Relaxed structures: Pd

Films of Pd with (311) faces were cut to different thicknesses. Each has the bulk's composition, and bare surfaces. The in-plane lattice was held at the bulk's, and all atoms relaxed.

The (311) surface of Pd (Fm-3m), 3.5 Å film, relaxed in r2SCAN:
3
Lattice="4.7868 0 0 -0.7978 2.646 0 0 0 15.3375" pbc="T T F"
Pd 1.608 1.928 6.554
Pd 3.989 1.203 7.669
Pd 1.584 0.477 8.783

The (311) surface of Pd (Fm-3m), 3.5 Å film, relaxed in PBEsol:
3
Lattice="4.7475 0 0 -0.7913 2.6243 0 0 0 15.3375" pbc="T T F"
Pd 1.601 1.914 6.566
Pd 3.956 1.193 7.669
Pd 1.564 0.472 8.771

The (311) surface of Pd (Fm-3m), 5.8 Å film, relaxed in r2SCAN:
5
Lattice="4.7868 0 0 -0.7978 2.646 0 0 0 17.675" pbc="T T F"
Pd 1.604 1.927 6.572
Pd 4.027 1.214 7.614
Pd 1.596 0.481 8.838
Pd 3.153 2.394 10.061
Pd 0.789 1.681 11.103

The (311) surface of Pd (Fm-3m), 5.8 Å film, relaxed in PBEsol:
5
Lattice="4.7475 0 0 -0.7913 2.6243 0 0 0 17.675" pbc="T T F"
Pd 1.604 1.915 6.593
Pd 3.997 1.205 7.627
Pd 1.582 0.477 8.838
Pd 3.124 2.373 10.048
Pd 0.77 1.664 11.082

The (311) surface of Pd (Fm-3m), 8.2 Å film, relaxed in r2SCAN:
7
Lattice="4.7868 0 0 -0.7978 2.646 0 0 0 20.0125" pbc="T T F"
Pd 1.627 1.934 6.576
Pd 4.049 1.221 7.597
Pd 1.614 0.487 8.855
Pd 3.191 2.405 10.006
Pd 0.78 1.678 11.157
Pd 3.131 0.944 12.416
Pd 0.767 0.231 13.437

The (311) surface of Pd (Fm-3m), 8.2 Å film, relaxed in PBEsol:
7
Lattice="4.7475 0 0 -0.7913 2.6243 0 0 0 20.0125" pbc="T T F"
Pd 1.619 1.92 6.605
Pd 4.012 1.21 7.62
Pd 1.597 0.482 8.862
Pd 3.165 2.386 10.006
Pd 0.777 1.666 11.15
Pd 3.109 0.937 12.392
Pd 0.755 0.228 13.408

The (311) surface of Pd (Fm-3m), 10.5 Å film, relaxed in r2SCAN:
9
Lattice="4.7868 0 0 -0.7978 2.646 0 0 0 22.3501" pbc="T T F"
Pd 1.629 1.934 6.567
Pd 4.053 1.222 7.591
Pd 1.626 0.49 8.853
Pd 3.213 2.412 9.994
Pd 0.798 1.684 11.175
Pd 3.169 0.956 12.356
Pd 0.768 0.231 13.497
Pd 2.329 2.146 14.759
Pd -0.033 1.433 15.783
